BaSrTiS4 (P21/m)

The starting structure is a calculated one from the Alexandria database (agm005049062).

Method
We optimised the atoms and lattice with plane-wave HSE06 in VASP, keeping the symmetry. We then ran GLLB-SC (GPAW) on the result. For comparison we relaxed it with r2SCAN (VASP) and the machine-learned potential PET-MAD-S 1.6.

Computing times, on virtual CPUs of a shared Intel Xeon server
Method | k-points | One run
HSE06 (VASP) | 3×3×2 | not given
r2SCAN (VASP) | 4×4×3 | not given
GLLB-SC (GPAW) | 4×4×3 | 4.1 min on 2 CPUs
MS1 (VASP) | 4×4×3 | not given
PBEsol0 (VASP) | 2×2×2 | not given
PET-MAD-S 1.6 | n/a | under 1 s on 1 CPU
One run is the wall time to compute the 14-atom cell from scratch, at fixed geometry with those k-points, plus any analysis of its bands, orbitals and charges, which differs between methods. Semilocal runs correct the energies, forces and stresses of HSE06 (VASP) for a coarse k-mesh, and a single run's time leaves them out.

The formation energy's elemental references include the S8 molecule. The HSE06 k-mesh is coarse, which can put its gap about 0.05 eV off.

Structure
data_BaSrTiS4
_symmetry_space_group_name_H-M 'P21/m'
_symmetry_Int_Tables_number 11
_cell_length_a 6.873
_cell_length_b 6.786
_cell_length_c 8.641
_cell_angle_alpha 90
_cell_angle_beta 108.24
_cell_angle_gamma 90
loop_
_atom_site_label
_atom_site_fract_x
_atom_site_fract_y
_atom_site_fract_z
S1 0.0943 0.25 0.9291
S2 0.077 0.25 0.3576
S3 0.4944 0.5026 0.249
Ti1 0.2739 0.25 0.1921
Sr1 0.7184 0.25 0.0484
Ba1 0.2253 0.75 0.4307

Ba has 8 S at 3.17 to 3.54 Å; Sr has 6 S at 3.02 to 3.16 Å; Ti has 4 S at 2.22 to 2.26 Å.

Properties
Band gap (eV): HSE06 gives 3.22, r2SCAN gives 2.54, GLLB-SC gives 3.74
Formation energy (eV/atom): HSE06 gives −1.982, r2SCAN gives −2.102, PET-MAD-S 1.6 gives −2.136
Volume per atom (Å³): HSE06 gives 27.34, r2SCAN gives 27.38, PET-MAD-S 1.6 gives 27.27
Harmonic-mean electron mass (m_e): r2SCAN gives 1.294

In HSE06 the valence edge is mainly S p.

Stability
At 0 K, PET-MAD-S 1.6 finds almost no stiffness against one strain.